Relaxed structures: LuGe2TaO8

In LuGe2TaO8, one O atom in 16 (site 2 of 2) was replaced by N or S. All runs used one cell of 24 atoms, in which the atoms and the lattice relaxed.

LuGe2TaO8 (I-4), relaxed in HSE06:
{"group": "I-4", "cell": {"a": 4.843, "c": 10.604}, "sites": [["Ge", "2a", 0, 0, 0], ["Ge", "2d", 0, 0.5, 0.75], ["Lu", "2c", 0, 0.5, 0.25], ["O", "8g", 0.1591, 0.7662, 0.6623], ["O", "8g", 0.1851, 0.2714, 0.0736], ["Ta", "2b", 0, 0, 0.5]]}

LuGe2TaO8 (I-4), relaxed in r2SCAN+rVV10:
{"group": "I-4", "cell": {"a": 4.837, "c": 10.57}, "sites": [["Ge", "2b", 0, 0, 0.5], ["Ge", "2c", 0, 0.5, 0.25], ["Lu", "2d", 0, 0.5, 0.75], ["O", "8g", 0.1608, 0.2339, 0.1622], ["O", "8g", 0.1846, 0.7283, 0.5746], ["Ta", "2a", 0, 0, 0]]}

N substituting for O (site 2 of 2) in LuGe2TaO8 (I-4), 1 in 16, spin-polarized, relaxed in HSE06:
24
Lattice="-2.479 2.3981 -5.3217 2.4152 -2.4569 -5.3193 -4.8602 -4.8208 -0.0563" pbc="T T T"
Ge -0.127 -0.101 -10.607
O -3.56 -3.188 -8.926
O -1.299 -1.649 -8.948
Ge -0.057 -2.452 -7.981
Ge -4.89 -2.438 -8.03
O -0.816 -3.754 -7.077
O -5.661 -3.745 -7.127
O -4.155 -1.149 -7.069
O 0.742 -1.187 -7.047
O -3.368 -3.753 -6.15
O -1.578 -1.15 -6.137
Ta -0.047 -4.888 -5.352
Ta -0.023 -0.062 -5.353
Ge -2.477 -2.458 -5.333
N -5.979 -3.317 -4.587
O -1.126 -3.322 -4.568
O -3.788 -1.53 -4.571
O 1.065 -1.552 -4.529
O -3.686 -4.061 -3.64
O -1.168 -0.73 -3.622
Lu -4.866 -2.437 -2.694
Lu -0.012 -2.421 -2.667
O -3.989 -3.531 -0.789
O -0.946 -1.315 -0.828

N substituting for O (site 2 of 2) in LuGe2TaO8 (I-4), 1 in 16, spin-polarized, relaxed in PBEsol:
24
Lattice="-2.4826 2.3963 -5.2994 2.4193 -2.4591 -5.2992 -4.8625 -4.8159 -0.0577" pbc="T T T"
Ge -0.121 -0.119 -10.545
O -3.555 -3.207 -8.896
O -1.298 -1.632 -8.928
Ge -4.89 -2.436 -8.002
Ge -0.057 -2.454 -7.948
O -5.685 -3.737 -7.088
O -0.838 -3.759 -7.045
O 0.751 -1.179 -7.018
O -4.145 -1.143 -7.036
O -3.373 -3.754 -6.154
O -1.576 -1.149 -6.128
Ta -0.047 -4.889 -5.339
Ge -2.479 -2.462 -5.307
Ta -0.024 -0.055 -5.327
N -5.978 -3.338 -4.554
O -1.115 -3.325 -4.532
O -3.794 -1.52 -4.536
O 1.068 -1.545 -4.49
O -3.677 -4.032 -3.645
O -1.164 -0.753 -3.606
Lu -4.874 -2.441 -2.69
Lu -0.007 -2.422 -2.653
O -3.992 -3.526 -0.802
O -0.957 -1.312 -0.849

N substituting for O (site 2 of 2) in LuGe2TaO8 (I-4), 1 in 16, spin-polarized, relaxed in r2SCAN:
24
Lattice="-2.4793 2.4015 -5.3248 2.4169 -2.4557 -5.321 -4.8637 -4.8245 -0.0536" pbc="T T T"
Ge -0.123 -0.098 -10.609
O -3.56 -3.192 -8.925
O -1.299 -1.642 -8.949
Ge -0.058 -2.452 -7.982
Ge -4.892 -2.437 -8.032
O -0.826 -3.754 -7.082
O -5.671 -3.742 -7.13
O 0.747 -1.184 -7.054
O -4.15 -1.148 -7.073
O -3.367 -3.756 -6.156
O -1.581 -1.145 -6.143
Ta -0.047 -4.889 -5.353
Ta -0.023 -0.056 -5.353
Ge -2.477 -2.457 -5.334
N -5.979 -3.319 -4.584
O -1.122 -3.319 -4.565
O -3.791 -1.531 -4.567
O 1.066 -1.552 -4.525
O -3.686 -4.055 -3.637
O -1.169 -0.74 -3.618
Lu -4.872 -2.439 -2.695
Lu -0.012 -2.421 -2.667
O -3.995 -3.531 -0.792
O -0.946 -1.317 -0.833

N substituting for O (site 2 of 2) in LuGe2TaO8 (I-4), 1 in 16, spin-polarized, relaxed in r2SCAN+rVV10:
24
Lattice="-2.4726 2.3969 -5.3023 2.4141 -2.4507 -5.3001 -4.8547 -4.8154 -0.0515" pbc="T T T"
Ge -0.119 -0.098 -10.566
O -3.55 -3.187 -8.889
O -1.294 -1.638 -8.917
Ge -4.88 -2.433 -7.997
Ge -0.056 -2.448 -7.949
O -5.66 -3.735 -7.096
O -0.824 -3.746 -7.048
O 0.749 -1.182 -7.024
O -4.139 -1.145 -7.04
O -3.358 -3.747 -6.136
O -1.576 -1.144 -6.123
Ta -0.044 -4.878 -5.331
Ge -2.47 -2.452 -5.311
Ta -0.02 -0.055 -5.33
N -5.967 -3.313 -4.56
O -1.118 -3.311 -4.54
O -3.78 -1.528 -4.541
O 1.067 -1.549 -4.502
O -3.678 -4.046 -3.626
O -1.166 -0.74 -3.605
Lu -4.862 -2.435 -2.682
Lu -0.011 -2.417 -2.656
O -3.988 -3.526 -0.792
O -0.944 -1.312 -0.836

S substituting for O (site 2 of 2) in LuGe2TaO8 (I-4), 1 in 16, relaxed in HSE06:
24
Lattice="-2.5114 2.394 -5.3566 2.4299 -2.5813 -5.4048 -4.878 -4.9117 -0.1232" pbc="T T T"
O -3.6 -3.333 -9.061
O -1.459 -1.887 -8.965
Ge -4.927 -2.591 -8.152
Lu -2.331 -4.922 -8.105
Lu -2.517 -0.183 -8.065
O -5.633 -4.001 -7.3
O -0.735 -3.827 -7.197
O -4.184 -1.32 -7.155
O 0.959 -1.516 -7.064
O -3.382 -3.907 -6.222
O -1.533 -1.258 -6.209
Ge 2.083 -2.385 -5.76
Ta -0.044 -5.022 -5.449
Ge -2.491 -2.57 -5.428
Ta -0.051 -0.157 -5.408
O -1.136 -3.464 -4.684
S -6.232 -3.334 -4.593
O -3.747 -1.579 -4.635
O 1.009 -1.614 -4.594
O -3.749 -4.189 -3.651
O -1.138 -0.926 -3.661
Ge -2.422 -0.003 -2.845
O -4.007 -3.427 -0.869
O -0.938 -1.439 -0.826

S substituting for O (site 2 of 2) in LuGe2TaO8 (I-4), 1 in 16, relaxed in PBEsol:
24
Lattice="-2.5171 2.4011 -5.3327 2.4323 -2.5768 -5.3739 -4.8822 -4.9105 -0.1188" pbc="T T T"
O -3.605 -3.347 -9.014
O -1.49 -1.866 -8.935
Lu -2.335 -4.91 -8.056
Ge -4.938 -2.58 -8.115
Lu -2.525 -0.171 -8.022
O -5.66 -3.993 -7.256
O -0.753 -3.805 -7.145
O -4.178 -1.309 -7.102
O 0.962 -1.487 -7.021
O -3.389 -3.909 -6.207
O -1.533 -1.246 -6.193
Ge 2.094 -2.386 -5.726
Ta -0.036 -5.016 -5.416
Ge -2.492 -2.567 -5.398
Ta -0.043 -0.158 -5.382
O -1.136 -3.466 -4.63
S -6.238 -3.339 -4.555
O -3.752 -1.565 -4.589
O 1.015 -1.614 -4.543
O -3.762 -4.166 -3.644
O -1.131 -0.937 -3.645
Ge -2.434 0.01 -2.849
O -4.001 -3.422 -0.874
O -0.931 -1.451 -0.842

S substituting for O (site 2 of 2) in LuGe2TaO8 (I-4), 1 in 16, relaxed in r2SCAN:
24
Lattice="-2.5178 2.3998 -5.3621 2.4277 -2.5782 -5.4023 -4.8833 -4.9154 -0.123" pbc="T T T"
O -3.609 -3.333 -9.059
O -1.473 -1.874 -8.966
Ge -4.939 -2.587 -8.156
Lu -2.342 -4.918 -8.104
Lu -2.528 -0.175 -8.069
O -5.651 -4.002 -7.311
O -0.75 -3.818 -7.199
O -4.19 -1.315 -7.157
O 0.957 -1.508 -7.065
O -3.389 -3.908 -6.229
O -1.544 -1.254 -6.215
Ge 2.083 -2.383 -5.76
Ta -0.046 -5.022 -5.447
Ge -2.497 -2.572 -5.428
Ta -0.057 -0.156 -5.411
O -1.136 -3.46 -4.677
S -6.24 -3.333 -4.598
O -3.754 -1.577 -4.632
O 1.009 -1.615 -4.587
O -1.142 -0.932 -3.657
O -3.753 -4.18 -3.648
Ge -2.43 0.002 -2.851
O -4.013 -3.425 -0.872
O -0.937 -1.444 -0.833

S substituting for O (site 2 of 2) in LuGe2TaO8 (I-4), 1 in 16, relaxed in r2SCAN+rVV10:
24
Lattice="-2.5127 2.4016 -5.339 2.4228 -2.5657 -5.3725 -4.8748 -4.9063 -0.116" pbc="T T T"
O -3.603 -3.317 -9.012
O -1.476 -1.86 -8.927
Lu -2.339 -4.897 -8.057
Ge -4.934 -2.573 -8.114
Lu -2.525 -0.164 -8.03
O -5.641 -3.986 -7.269
O -0.752 -3.795 -7.152
O -4.185 -1.304 -7.114
O 0.952 -1.489 -7.025
O -3.38 -3.893 -6.197
O -1.538 -1.243 -6.191
Ge 2.082 -2.372 -5.731
Ta -0.043 -5.006 -5.413
Ge -2.486 -2.556 -5.403
Ta -0.049 -0.149 -5.382
O -1.138 -3.447 -4.639
S -6.23 -3.321 -4.568
O -3.742 -1.569 -4.601
O 1.011 -1.61 -4.554
O -3.757 -4.173 -3.628
O -1.142 -0.927 -3.64
Ge -2.429 0.008 -2.839
O -4.006 -3.418 -0.867
O -0.931 -1.442 -0.835
